Monoclinic Zn6WTeN8 from first principles

Zn6WTeN8 was built from Zn3WN4 (Pmn21) by replacing 50% of the W by Te in an ordered pattern.

We optimised the atoms and lattice with plane-wave PBEsol in VASP, keeping the symmetry. We then ran the hybrid HSE06@PBE (GPAW) on the result. For comparison we relaxed it with the machine-learned potential PET-OMat-S.

Computing times, on virtual CPUs of a shared server
Method | k-points | One run
PBEsol (VASP) | 4×5×5 | not given
mBJ (VASP) | 4×5×5 | not given
HSE06@PBE (GPAW) | 2×3×3 | 6.3 min on 4 CPUs
PET-OMat-S | n/a | under 1 s on 1 CPU
One run is the wall time to compute the 16-atom cell from scratch, at fixed geometry with those k-points, plus any analysis of its bands, orbitals and charges, which differs between methods.

The HSE06@PBE k-mesh misses a band edge, which was reached by a step of 0.11 eV along the PBEsol bands. Spin-orbit coupling is left out of the properties listed below, though the crystal holds Te and W.

Band gap (eV): PBEsol gives 1.14, HSE06@PBE gives 2.52
Formation energy (eV/atom): PBEsol gives −0.096, PET-OMat-S gives −0.050
Volume per atom (Å³): PBEsol gives 12.31, PET-OMat-S gives 12.80
Bulk modulus (GPa): PET-OMat-S gives 133

In PBEsol the gap is indirect; the valence edge is mainly N p and Zn d.

At 0 K, PET-OMat-S finds no imaginary vibration in a supercell of 32 atoms. Its PBEsol energy of mixing from Zn3WN4 and Zn3TeN4 in the Pmn21 structure is +3 meV/atom.

The crystal is monoclinic (Pm). Its primitive cell in extended XYZ format, in Å:
16
Lattice="6.5279 0 0 0 5.6499 0.0031 0 0.0029 5.3412" pbc="T T T"
N 4.926 4.706 0.579
N 4.808 0.985 3.271
N 1.602 4.706 0.579
N 1.72 0.985 3.271
N 0 1.937 0.58
N 3.264 3.636 3.272
N 0 3.793 3.184
N 3.264 1.86 0.428
Zn 1.653 4.714 3.89
Zn 1.641 0.956 1.245
Zn 4.875 4.714 3.89
Zn 4.886 0.956 1.245
Zn 0 1.874 3.89
Zn 3.264 3.751 1.241
Te 0 3.781 1.231
W 3.264 1.866 3.899